Relaxed structures: Ba2NbMoO6

In Ba2NbMoO6 at 10 GPa, every Nb atom was replaced by V, Mn, Ta or W. Each began in the structure of Ba2NbMoO6, and the atoms and the lattice relaxed at 10 GPa within its symmetry.

Ba2VMoO6 (Fm-3m), at 10 GPa, relaxed in PBEsol (VASP):
{"group": "Fm-3m", "cell": {"a": 7.786}, "sites": [["Ba", "8c", 0.25, 0.25, 0.25], ["Mo", "4b", 0, 0, 0.5], ["O", "24e", 0, 0, 0.2471], ["V", "4a", 0, 0, 0]]}

Ba2MnMoO6 (Fm-3m), at 10 GPa, spin-polarized, relaxed in PBEsol (VASP) (doubtful):
{"group": "Fm-3m", "cell": {"a": 7.742}, "sites": [["Ba", "8c", 0.25, 0.25, 0.25], ["Mn", "4a", 0, 0, 0], ["Mo", "4b", 0, 0, 0.5], ["O", "24e", 0, 0, 0.2475]]}

Ba2TaMoO6 (Fm-3m), at 10 GPa, relaxed in PBEsol (VASP):
{"group": "Fm-3m", "cell": {"a": 7.967}, "sites": [["Ba", "8c", 0.25, 0.25, 0.25], ["Mo", "4b", 0, 0, 0.5], ["O", "24e", 0, 0, 0.2496], ["Ta", "4a", 0, 0, 0]]}

Ba2WMoO6 (Fm-3m), at 10 GPa, relaxed in PBEsol (VASP):
{"group": "Fm-3m", "cell": {"a": 7.92}, "sites": [["Ba", "8c", 0.25, 0.25, 0.25], ["Mo", "4b", 0, 0, 0.5], ["O", "24e", 0, 0, 0.2478], ["W", "4a", 0, 0, 0]]}
